Relaxed structures: CuRh2Se4

One point defect at a time was put into CuRh2Se4: Rh-on-Se antisite; Rh vacancy. The perfect cell has 28 atoms. Its lattice was held, and the atoms relaxed.

A neutral Rh-on-Se antisite in CuRh2Se4 (I41/amd), 28-atom cell, relaxed in PBEsol (VASP):
28
Lattice="-5.1133 -5.1133 0 -5.1133 5.1133 0 0 0 -10.2265" pbc="T T T"
Cu -0.02 -0.02 -10.193
Se -3.952 -1.241 -9.058
Se -6.354 1.161 -9.058
Rh -3.882 1.232 -8.951
Rh -6.407 -1.294 -8.901
Se -1.4 1.362 -8.857
Se -3.752 3.714 -8.857
Cu -2.583 -2.583 -7.676
Se -6.518 -1.404 -6.463
Se -3.773 1.34 -6.491
Rh -1.316 1.232 -6.382
Rh -3.881 3.797 -6.382
Se -3.953 -3.953 -6.307
Se -1.222 -1.222 -6.321
Cu -5.14 -0.027 -5.103
Se -6.259 -3.919 -3.907
Rh -3.796 -3.796 -3.857
Rh -1.278 -1.278 -3.874
Se -9.032 -1.145 -3.907
Se -3.739 -1.365 -3.716
Se -6.479 1.374 -3.716
Cu -7.614 -2.5 -2.586
Rh -3.665 -3.665 -1.388
Se -1.36 -1.36 -1.397
Rh -3.796 -1.197 -1.286
Rh -6.31 1.317 -1.286
Se -6.275 -1.161 -1.153
Se -3.852 1.261 -1.213

A neutral Rh vacancy in CuRh2Se4 (I41/amd), 28-atom cell, relaxed in PBEsol (VASP):
{"group": "P2/m", "cell": {"a": 7.231, "b": 7.231, "c": 10.227, "beta": 90.0}, "sites": [["Cu", "2m", 0.2609, 0, 0.1195], ["Cu", "2n", 0.2709, 0.5, 0.3773], ["Rh", "1b", 0, 0.5, 0], ["Rh", "1e", 0.5, 0.5, 0], ["Rh", "1g", 0.5, 0, 0.5], ["Rh", "4o", 0.2289, 0.2418, 0.7424], ["Se", "2m", 0.0097, 0, 0.2646], ["Se", "2m", 0.4703, 0, 0.7395], ["Se", "2n", 0.004, 0.5, 0.757], ["Se", "2n", 0.4607, 0.5, 0.7589], ["Se", "4o", 0.2458, 0.2304, 0.5033], ["Se", "4o", 0.2495, 0.2681, 0.9852]]}
